Relaxed structures: Ti4W

In Ti4W, every Ti atom was replaced by Ni, Zr or Hf. Each began in the structure of Ti4W, and the atoms and the lattice relaxed within its symmetry.

Ti4W (I4/m), relaxed in GAM (VASP):
{"group": "I4/m", "cell": {"a": 7.19, "c": 3.263}, "sites": [["Ti", "8h", 0.0958, 0.7146, 0.5], ["W", "2a", 0, 0, 0]]}

Ti4W (I4/m), relaxed in HSEsol (our DFT code):
{"group": "I4/m", "cell": {"a": 7.193, "c": 3.198}, "sites": [["Ti", "8h", 0.0926, 0.7226, 0.5], ["W", "2a", 0, 0, 0]]}

Ti4W (I4/m), relaxed in optB88-vdW (CP2K):
{"group": "I4/m", "cell": {"a": 7.21, "c": 3.231}, "sites": [["Ti", "8h", 0.093, 0.7171, 0.5], ["W", "2a", 0, 0, 0]]}

Ni4W (I4/m), relaxed in GAM (VASP):
{"group": "I4/m", "cell": {"a": 5.747, "c": 3.527}, "sites": [["Ni", "8h", 0.0989, 0.6987, 0.5], ["W", "2a", 0, 0, 0]]}

Ni4W (I4/m), relaxed in HSEsol (our DFT code):
{"group": "I4/m", "cell": {"a": 5.631, "c": 3.468}, "sites": [["Ni", "8h", 0.0992, 0.6999, 0.5], ["W", "2a", 0, 0, 0]]}

Zr4W (I4/m), relaxed in r2SCAN+rVV10 (our DFT code):
{"group": "I4/m", "cell": {"a": 7.893, "c": 3.433}, "sites": [["W", "2a", 0, 0, 0], ["Zr", "8h", 0.0896, 0.7259, 0.5]]}

Zr4W (I4/m), relaxed in HSEsol (our DFT code):
{"group": "I4/m", "cell": {"a": 7.882, "c": 3.404}, "sites": [["W", "2a", 0, 0, 0], ["Zr", "8h", 0.0901, 0.7288, 0.5]]}

Hf4W (I4/m), relaxed in GAM (VASP):
{"group": "I4/m", "cell": {"a": 7.837, "c": 3.443}, "sites": [["Hf", "8h", 0.0904, 0.7235, 0.5], ["W", "2a", 0, 0, 0]]}

Hf4W (I4/m), relaxed in r2SCAN+rVV10 (our DFT code):
{"group": "I4/m", "cell": {"a": 7.798, "c": 3.398}, "sites": [["Hf", "8h", 0.0892, 0.7261, 0.5], ["W", "2a", 0, 0, 0]]}

Hf4W (I4/m), relaxed in HSEsol (our DFT code):
{"group": "I4/m", "cell": {"a": 7.841, "c": 3.381}, "sites": [["Hf", "8h", 0.089, 0.7297, 0.5], ["W", "2a", 0, 0, 0]]}

Hf4W (I4/m), relaxed in HSE06 (our DFT code):
{"group": "I4/m", "cell": {"a": 7.929, "c": 3.409}, "sites": [["Hf", "8h", 0.0885, 0.7307, 0.5], ["W", "2a", 0, 0, 0]]}

Hf4W (I4/m), relaxed in optB88-vdW (CP2K):
{"group": "I4/m", "cell": {"a": 7.832, "c": 3.416}, "sites": [["Hf", "8h", 0.089, 0.7252, 0.5], ["W", "2a", 0, 0, 0]]}

Zr4W (I4/m), held on the lattice of Ti4W, relaxed in r2SCAN (our DFT code):
{"group": "I4/m", "cell": {"a": 7.234, "c": 3.233}, "sites": [["W", "2a", 0, 0, 0], ["Zr", "8h", 0.0918, 0.7126, 0.5]]}

Zr4W (I4/m), held on the lattice of Ti4W, relaxed in PBEsol (our DFT code):
{"group": "I4/m", "cell": {"a": 7.147, "c": 3.198}, "sites": [["W", "2a", 0, 0, 0], ["Zr", "8h", 0.0927, 0.7102, 0.5]]}

Zr4W (I4/m), held on the lattice of Ti4W, relaxed in GAM (VASP):
{"group": "I4/m", "cell": {"a": 7.19, "c": 3.263}, "sites": [["W", "2a", 0, 0, 0], ["Zr", "8h", 0.0945, 0.7113, 0.5]]}

Zr4W (I4/m), held on the lattice of Ti4W, relaxed in r2SCAN+rVV10 (our DFT code):
{"group": "I4/m", "cell": {"a": 7.206, "c": 3.226}, "sites": [["W", "2a", 0, 0, 0], ["Zr", "8h", 0.092, 0.7121, 0.5]]}

Zr4W (I4/m), held on the lattice of Ti4W, relaxed in HSEsol (our DFT code):
{"group": "I4/m", "cell": {"a": 7.194, "c": 3.196}, "sites": [["W", "2a", 0, 0, 0], ["Zr", "8h", 0.091, 0.7137, 0.5]]}

Zr4W (I4/m), held on the lattice of Ti4W, relaxed in HSE06 (our DFT code):
{"group": "I4/m", "cell": {"a": 7.268, "c": 3.223}, "sites": [["W", "2a", 0, 0, 0], ["Zr", "8h", 0.0911, 0.715, 0.5]]}
